Computed properties of CaCdCo2Al8 (Cmmm)

This crystal was built from CaMgCo2Al8 (Cmmm; itself made from CaCo2Al9 by substitution) by replacing Mg by Cd.

We optimised the atoms and lattice with plane-wave PBE in VASP, keeping the symmetry. For comparison we relaxed it with the machine-learned potential MACE-MPA-0.

Computing times, on virtual CPUs of a shared server
Method | k-points | One run
PBE (VASP) | 5×5×9 | 5.9 min on 1 CPU
MACE-MPA-0 | n/a | under 1 s on 1 CPU
One run is the wall time to compute the 12-atom cell from scratch, at fixed geometry with those k-points, plus any analysis of its bands, orbitals and charges, which differs between methods.

The density of states is a broadened average over interpolated bands, and can be 20% or more from the value at the Fermi level itself. The properties listed below are for a state with no moment on Co.

data_CaCdCo2Al8
_symmetry_space_group_name_H-M 'Cmmm'
_symmetry_Int_Tables_number 65
_cell_length_a 7.95
_cell_length_b 14.388
_cell_length_c 3.799
_cell_angle_alpha 90
_cell_angle_beta 90
_cell_angle_gamma 90
loop_
_atom_site_label
_atom_site_fract_x
_atom_site_fract_y
_atom_site_fract_z
Cd1 0 0.5 0
Al1 0.25 0.25 0
Al2 0.3174 0.1127 0.5
Al3 0 0.2112 0.5
Ca1 0 0 0
Co1 0 0.3257 0

At 0 K, MACE-MPA-0 finds no imaginary vibration in a supercell of 24 atoms.

Property | PBE | MACE-MPA-0
Formation energy (eV/atom) | −0.279 | −0.273
Volume per atom (Å³) | 18.11 | 18.15
Bulk modulus (GPa) | n/a | 75
Density of states within 0.4 eV of E_F (states/eV per atom) | 0.30 | n/a

It has no band gap in PBE, and the states at the Fermi level are mainly Co d and Al p.